Crystal record: GdFeInO4 (I4mm)

This crystal was built from GdCuInO4 (I4mm; itself made from Gd2CuO4 by substitution) by replacing Cu by Fe.

How was it computed?
We optimised the atoms and lattice with plane-wave PBEsol in VASP, keeping the symmetry. For comparison we relaxed it with the machine-learned potential PET-OMat-S.

Computing times, on virtual CPUs of a shared server
Method | k-points | One run
PBEsol (VASP) | 10×10×10 | 3.6 min on 8 CPUs
PET-OMat-S | n/a | under 1 s on 1 CPU
One run is the wall time to compute the 7-atom cell from scratch, at fixed geometry with those k-points, plus any analysis of its bands, orbitals and charges, which differs between methods.

A machine-learned potential finds that this structure, once disturbed, distorts and gains at least 75 meV per atom. The density of states is a broadened average over interpolated bands, and can be 20% or more from the value at the Fermi level itself. PBEsol often misses the gap of magnetic compounds like this one. PBEsol: Without U the 4f levels lie too near the Fermi level. The spins were started parallel, and another order may lie lower.

Where are the atoms?
data_GdFeInO4
_symmetry_space_group_name_H-M 'I4mm'
_symmetry_Int_Tables_number 107
_cell_length_a 3.817
_cell_length_b 3.817
_cell_length_c 11.738
_cell_angle_alpha 90
_cell_angle_beta 90
_cell_angle_gamma 90
loop_
_atom_site_label
_atom_site_fract_x
_atom_site_fract_y
_atom_site_fract_z
O1 0 0.5 0.4998
O2 0 0.5 0.2559
Fe1 0 0 0.9958
In1 0 0 0.3426
Gd1 0 0 0.6504

What is known of its stability?
At 0 K, PET-OMat-S finds it unstable, with imaginary vibration at the zone centre (down to 46i cm⁻¹).

What does the calculation predict?
Method | Formation energy (eV/atom) | Spin moment per atom (μB) | Volume per atom (Å³) | Density of states at E_F (states/eV per atom)
PBEsol | −1.991 | 1.43 | 12.22 | 0.35
PET-OMat-S | n/a | n/a | 13.03 | n/a

It has no band gap in PBEsol, and the states at the Fermi level are mainly Fe d.